Computed properties of Sn3ZnSe4 (Amm2)

This crystal was built from Cd3ZnSe4 (Amm2; itself made from CdSe by substitution) by replacing Cd by Sn.

Our DFT code relaxed the cell in r2SCAN, with our DFT code's soft PAW datasets, plane waves to 500 eV, Gaussian smearing of 0.1 eV. A copy was also relaxed with PBEsol (our DFT code), the machine-learned potential PET-OMat-S and vdW-DF2 (VASP).

Computing times, on virtual CPUs of a shared AMD EPYC server
Method | k-points | One run
r2SCAN (our DFT code) | 9×6×6 | 2.3 min on 1 CPU
PBEsol (our DFT code) | 9×6×6 | 98 s on 1 CPU
vdW-DF2 (VASP) | 9×6×6 | not given
r2SCAN+SOC (our DFT code) | 9×6×6 | 3.5 min on 4 CPUs
HSE06 (our DFT code) | 9×6×6 | 85 s on 12 CPUs
PET-OMat-S | n/a | under 1 s on 1 CPU
One run is the wall time to compute the 8-atom cell from scratch, at fixed geometry with those k-points, plus any analysis of its bands, orbitals and charges, which differs between methods.

The cell's proportions changed by 91% as it relaxed. A machine-learned potential finds that this structure, once disturbed, distorts and gains at least 25 meV per atom. vdW-DF2 is the second nonlocal van der Waals functional, made for molecules. vdW-DF2 typically makes a semiconductor's gap 1.0 eV too narrow.

Orthorhombic, Amm2 (No. 38), with a = 4.140 Å, b = 11.510 Å, c = 9.030 Å
Zn 2a (0, 0, 0.992)
Se 4d (0, 0.2190, 0.083), 2b (1/2, 0, 0.840), 2b (1/2, 0, 0.352)
Sn 2a (0, 0, 0.556), 4e (1/2, 0.2437, 0.297)

Zn has 4 Se at 2.48 to 2.65 Å; Sn has 6 Se at 2.77 to 3.34 Å.

At 0 K, r2SCAN finds a vibration that is very soft or unstable, though PBEsol finds no imaginary vibration at the zone centre.

Property | Method and value
Band gap (eV) | r2SCAN gives 0.00, PBEsol gives 0.00, vdW-DF2 gives 0.28
Formation energy (eV/atom) | r2SCAN gives −0.418, PBEsol gives −0.401, PET-OMat-S gives −0.415, vdW-DF2 gives −0.472
Volume per atom (Å³) | r2SCAN gives 26.90, PBEsol gives 25.06, PET-OMat-S gives 27.54, vdW-DF2 gives 31.41
Bulk modulus (GPa) | PET-OMat-S gives 27
Highest TO phonon at Γ (cm⁻¹) | r2SCAN gives 189, PBEsol gives 173, PET-OMat-S gives 174

It has no band gap in r2SCAN.